Crystal record: Si3C2Ge (Pmm2)

The starting structure is that of SiC (F-43m), with 1/3 of the C replaced by Ge in one ordered arrangement.

The geometry is from PBEsol (GPAW, 500 eV cutoff) under symmetry constraints. Values from the machine-learned potential PET-OMat-S follow a separate relaxation.

Computing times, on virtual CPUs of a shared server
Method | k-points | One run
PBEsol (GPAW) | 10×3×6 | 2.1 min on 2 CPUs
SCAN (VASP) | 10×3×6 | not given
PET-OMat-S | n/a | under 1 s on 1 CPU
One run is the wall time to compute the 12-atom cell from scratch, at fixed geometry with those k-points, plus any analysis of its bands, orbitals and charges, which differs between methods.

The density of states is a broadened average over interpolated bands, and can be 20% or more from the value at the Fermi level itself. The formation energy's elemental references include diamond-cubic C. A review of the runs doubts the volume per atom from PBEsol (GPAW), as the k-mesh, or the interpolation on it, may be too coarse.

data_Si3C2Ge
_symmetry_space_group_name_H-M 'Pmm2'
_symmetry_Int_Tables_number 25
_cell_length_a 3.088
_cell_length_b 10.577
_cell_length_c 4.804
_cell_angle_alpha 90
_cell_angle_beta 90
_cell_angle_gamma 90
loop_
_atom_site_label
_atom_site_fract_x
_atom_site_fract_y
_atom_site_fract_z
C1 0 0.3596 0.9867
C2 0 0 0.9919
C3 0.5 0.5 0.4865
Si1 0.5 0.3672 0.2184
Si2 0 0.1795 0.8603
Si3 0.5 0 0.2093
Si4 0 0.5 0.7234
Ge1 0.5 0.1813 0.479

Formation energy (eV/atom): PBEsol gives 0.173, PET-OMat-S gives 0.175
Volume per atom (Å³): PBEsol gives 13.08, PET-OMat-S gives 13.39
Bulk modulus (GPa): PET-OMat-S gives 136
Density of states within 0.4 eV of E_F (states/eV per atom): PBEsol gives 0.14

It has no band gap in PBEsol. The tight-binding model GFN1-xTB has no result, as it failed a test of convergence.

At 0 K, PET-OMat-S finds no imaginary vibration in a supercell of 48 atoms. In PBEsol it is unstable against its elements.